Relaxed structures: ZrMoN2

In ZrMoN2, every Mo atom was replaced by Ti or Hf. Each began in the structure of ZrMoN2, and the atoms and the lattice relaxed within its symmetry.

ZrHfN2 (P-6m2), held on the lattice of ZrMoN2, relaxed in PBEsol (VASP):
{"group": "P-6m2", "cell": {"a": 2.979, "c": 5.578}, "sites": [["Hf", "1c", "1/3", "2/3", 0], ["N", "2g", 0, 0, 0.2455], ["Zr", "1f", "2/3", "1/3", 0.5]]}

ZrHfN2 (P-6m2), held on the lattice of ZrMoN2, relaxed in LDA (ABINIT):
{"group": "P-6m2", "cell": {"a": 2.961, "c": 5.541}, "sites": [["Hf", "1c", "1/3", "2/3", 0], ["N", "2g", 0, 0, 0.2445], ["Zr", "1f", "2/3", "1/3", 0.5]]}
